Relaxed structures: SnSi5C6

A uniaxial stress strained SnSi5C6 along [0001]. Positive strain is tensile. Indices refer to the conventional cell of the ordered crystal (P3m1). The atoms and the rest of the lattice relaxed, so that the only stress is the imposed one.

SnSi5C6 (P3m1), +0.8% uniaxial strain along [0001], relaxed in PBE (VASP):
{"group": "P3m1", "cell": {"a": 3.175, "c": 15.794}, "sites": [["C", "1a", 0, 0, 0.3585], ["C", "1a", 0, 0, 0.8777], ["C", "1b", "1/3", "2/3", 0.039], ["C", "1b", "1/3", "2/3", 0.7173], ["C", "1c", "2/3", "1/3", 0.1995], ["C", "1c", "2/3", "1/3", 0.5599], ["Si", "1a", 0, 0, 0.9989], ["Si", "1b", "1/3", "2/3", 0.1597], ["Si", "1b", "1/3", "2/3", 0.838], ["Si", "1c", "2/3", "1/3", 0.3204], ["Si", "1c", "2/3", "1/3", 0.6776], ["Sn", "1a", 0, 0, 0.4998]]}

SnSi5C6 (P3m1), +1.6% uniaxial strain along [0001], relaxed in PBE (VASP):
{"group": "P3m1", "cell": {"a": 3.173, "c": 15.92}, "sites": [["C", "1a", 0, 0, 0.3584], ["C", "1a", 0, 0, 0.8779], ["C", "1b", "1/3", "2/3", 0.0391], ["C", "1b", "1/3", "2/3", 0.7174], ["C", "1c", "2/3", "1/3", 0.1995], ["C", "1c", "2/3", "1/3", 0.5602], ["Si", "1a", 0, 0, 0.9987], ["Si", "1b", "1/3", "2/3", 0.1595], ["Si", "1b", "1/3", "2/3", 0.8379], ["Si", "1c", "2/3", "1/3", 0.3202], ["Si", "1c", "2/3", "1/3", 0.6775], ["Sn", "1a", 0, 0, 0.4998]]}

SnSi5C6 (P3m1), +2.4% uniaxial strain along [0001], relaxed in PBE (VASP):
{"group": "P3m1", "cell": {"a": 3.171, "c": 16.045}, "sites": [["C", "1a", 0, 0, 0.3583], ["C", "1a", 0, 0, 0.878], ["C", "1b", "1/3", "2/3", 0.0391], ["C", "1b", "1/3", "2/3", 0.7176], ["C", "1c", "2/3", "1/3", 0.1995], ["C", "1c", "2/3", "1/3", 0.5606], ["Si", "1a", 0, 0, 0.9986], ["Si", "1b", "1/3", "2/3", 0.1593], ["Si", "1b", "1/3", "2/3", 0.8378], ["Si", "1c", "2/3", "1/3", 0.32], ["Si", "1c", "2/3", "1/3", 0.6775], ["Sn", "1a", 0, 0, 0.4998]]}

SnSi5C6 (P3m1), +2.4% uniaxial strain along [0001], other dimensions held, relaxed in PBE (VASP):
{"group": "P3m1", "cell": {"a": 3.178, "c": 16.045}, "sites": [["C", "1a", 0, 0, 0.3583], ["C", "1a", 0, 0, 0.8779], ["C", "1b", "1/3", "2/3", 0.0391], ["C", "1b", "1/3", "2/3", 0.7176], ["C", "1c", "2/3", "1/3", 0.1995], ["C", "1c", "2/3", "1/3", 0.5605], ["Si", "1a", 0, 0, 0.9986], ["Si", "1b", "1/3", "2/3", 0.1594], ["Si", "1b", "1/3", "2/3", 0.8378], ["Si", "1c", "2/3", "1/3", 0.3201], ["Si", "1c", "2/3", "1/3", 0.6775], ["Sn", "1a", 0, 0, 0.5]]}
